Relaxed structures: AlB2N3

Biaxial strain was applied to AlB2N3 in the (001) plane. Positive strain is tensile. Indices refer to the conventional cell of the ordered crystal (Cmc21). The atoms and the rest of the lattice relaxed, so that the only stress is the imposed one.

AlB2N3 (Cmc21), relaxed in r2SCAN (VASP):
{"group": "Cmc2_1", "cell": {"a": 2.723, "b": 14.609, "c": 4.362}, "sites": [["Al", "4a", 0, 0.2167, 0.9873], ["B", "4a", 0, 0.1019, 0.5006], ["B", "4a", 0, 0.4524, 0.4956], ["N", "4a", 0, 0.0949, 0.8642], ["N", "4a", 0, 0.2049, 0.408], ["N", "4a", 0, 0.4471, 0.8693]]}

AlB2N3 (Cmc21), +1% biaxial strain in the (001) plane, relaxed in r2SCAN (VASP):
{"group": "Cmc2_1", "cell": {"a": 2.751, "b": 14.755, "c": 4.338}, "sites": [["Al", "4a", 0, 0.2167, 0.9831], ["B", "4a", 0, 0.1018, 0.5013], ["B", "4a", 0, 0.4527, 0.4967], ["N", "4a", 0, 0.0946, 0.865], ["N", "4a", 0, 0.2049, 0.4094], ["N", "4a", 0, 0.4473, 0.8696]]}

AlB2N3 (Cmc21), +1% biaxial strain in the (001) plane, relaxed in PBEsol (VASP):
{"group": "Cmc2_1", "cell": {"a": 2.743, "b": 14.811, "c": 4.317}, "sites": [["Al", "4a", 0, 0.2162, 0.9793], ["B", "4a", 0, 0.101, 0.5009], ["B", "4a", 0, 0.4528, 0.4975], ["N", "4a", 0, 0.0936, 0.8657], ["N", "4a", 0, 0.2038, 0.4116], ["N", "4a", 0, 0.4474, 0.8701]]}

AlB2N3 (Cmc21), +2% biaxial strain in the (001) plane, relaxed in r2SCAN (VASP):
{"group": "Cmc2_1", "cell": {"a": 2.778, "b": 14.901, "c": 4.314}, "sites": [["Al", "4a", 0, 0.2167, 0.9788], ["B", "4a", 0, 0.1016, 0.502], ["B", "4a", 0, 0.4529, 0.4978], ["N", "4a", 0, 0.0944, 0.8657], ["N", "4a", 0, 0.2048, 0.4109], ["N", "4a", 0, 0.4474, 0.8698]]}

AlB2N3 (Cmc21), +2% biaxial strain in the (001) plane, relaxed in PBEsol (VASP):
{"group": "Cmc2_1", "cell": {"a": 2.77, "b": 14.957, "c": 4.293}, "sites": [["Al", "4a", 0, 0.2162, 0.9747], ["B", "4a", 0, 0.1009, 0.5014], ["B", "4a", 0, 0.453, 0.4983], ["N", "4a", 0, 0.0933, 0.8666], ["N", "4a", 0, 0.2037, 0.4133], ["N", "4a", 0, 0.4475, 0.8706]]}

AlB2N3 (Cmc21), +3% biaxial strain in the (001) plane, relaxed in r2SCAN (VASP):
{"group": "Cmc2_1", "cell": {"a": 2.805, "b": 15.047, "c": 4.29}, "sites": [["Al", "4a", 0, 0.2167, 0.9743], ["B", "4a", 0, 0.1015, 0.5027], ["B", "4a", 0, 0.4532, 0.4988], ["N", "4a", 0, 0.0941, 0.8665], ["N", "4a", 0, 0.2048, 0.4125], ["N", "4a", 0, 0.4475, 0.8702]]}

AlB2N3 (Cmc21), +3% biaxial strain in the (001) plane, relaxed in PBEsol (VASP):
{"group": "Cmc2_1", "cell": {"a": 2.797, "b": 15.104, "c": 4.269}, "sites": [["Al", "4a", 0, 0.2162, 0.97], ["B", "4a", 0, 0.1008, 0.502], ["B", "4a", 0, 0.4533, 0.4991], ["N", "4a", 0, 0.093, 0.8675], ["N", "4a", 0, 0.2037, 0.4152], ["N", "4a", 0, 0.4476, 0.8711]]}

AlB2N3 (Cmc21), +3% biaxial strain in the (001) plane, other dimensions held, relaxed in r2SCAN (VASP):
{"group": "Cmc2_1", "cell": {"a": 2.805, "b": 15.047, "c": 4.362}, "sites": [["Al", "4a", 0, 0.217, 0.9815], ["B", "4a", 0, 0.1019, 0.5023], ["B", "4a", 0, 0.453, 0.4971], ["N", "4a", 0, 0.0948, 0.8648], ["N", "4a", 0, 0.205, 0.4102], ["N", "4a", 0, 0.4475, 0.8692]]}

AlB2N3 (Cmc21), +3% biaxial strain in the (001) plane, other dimensions held, relaxed in PBEsol (VASP):
{"group": "Cmc2_1", "cell": {"a": 2.797, "b": 15.104, "c": 4.341}, "sites": [["Al", "4a", 0, 0.2165, 0.9776], ["B", "4a", 0, 0.1011, 0.5017], ["B", "4a", 0, 0.4531, 0.4976], ["N", "4a", 0, 0.0937, 0.8656], ["N", "4a", 0, 0.2039, 0.4126], ["N", "4a", 0, 0.4476, 0.8698]]}
